Tetragonal Ti2Ni2Cu2InAl from first principles

Ti2Ni2Cu2InAl was built from Ti2Pt2Cu2InAl (P-4m2) by replacing Pt by Ni.

We optimised the atoms and lattice with plane-wave r2SCAN, keeping the symmetry. For comparison we relaxed it with the hybrid HSE06 and PBEsol.

Computing times, on virtual CPUs of a shared AMD EPYC server
Method | k-points | One run
r2SCAN | 8×8×6 | 77 s on 1 CPU
PBEsol | 8×8×6 | 54 s on 1 CPU
r2SCAN+rVV10 | 8×8×6 | 45 s on 1 CPU
HSE06 | 7×7×5 | 65 s on 4 CPUs
One run is the wall time to compute the 8-atom cell from scratch, at fixed geometry with those k-points, plus any analysis of its bands, orbitals and charges, which differs between methods.

The properties listed below are for a state with no moment on Ni. The resistivity is only the part that phonons cause in a perfect, ordered crystal, by the Boltzmann equation with harmonic phonons and no thermal expansion. In tests, half of 74 compounds measured 1.1 to 2 times r2SCAN's value, or 1.2 to 2.1 times PBEsol's, in part from their defects. A quarter measured more, carbides often several times as much, and a few about a third less than was computed. The mean over directions is the inverse of the mean conductivity, and is near a polycrystal's value. HSE06 tends to make a metal's bands too wide and its moments too large, so a GGA is often nearer to measurement.

Property | r2SCAN | HSE06 | PBEsol
Formation energy (eV/atom) | −0.399 | −0.392 | −0.396
Volume per atom (Å³) | 13.63 | 13.69 | 13.45
Resistivity from phonons at 300 K (mean over directions), in μΩ cm | 35.4 | n/a | 36.3
Bulk modulus (GPa) | n/a | n/a | 158

It has no band gap in r2SCAN, and the states at the Fermi level are mainly Ti d and Ni d. It has none in HSE06 either.

At 0 K, r2SCAN finds no imaginary vibration in a supercell of 144 atoms.

The crystal is tetragonal (P-4m2). Its primitive cell in extended XYZ format, in Å:
8
Lattice="4.2365 0 0 0 4.2365 0 0 0 6.0758" pbc="T T T"
Al 0 0 3.038
Ti 0 0 0
Ti 2.118 2.118 3.038
Cu 0 2.118 4.442
Cu 2.118 0 1.634
In 2.118 2.118 0
Ni 0 2.118 1.643
Ni 2.118 0 4.433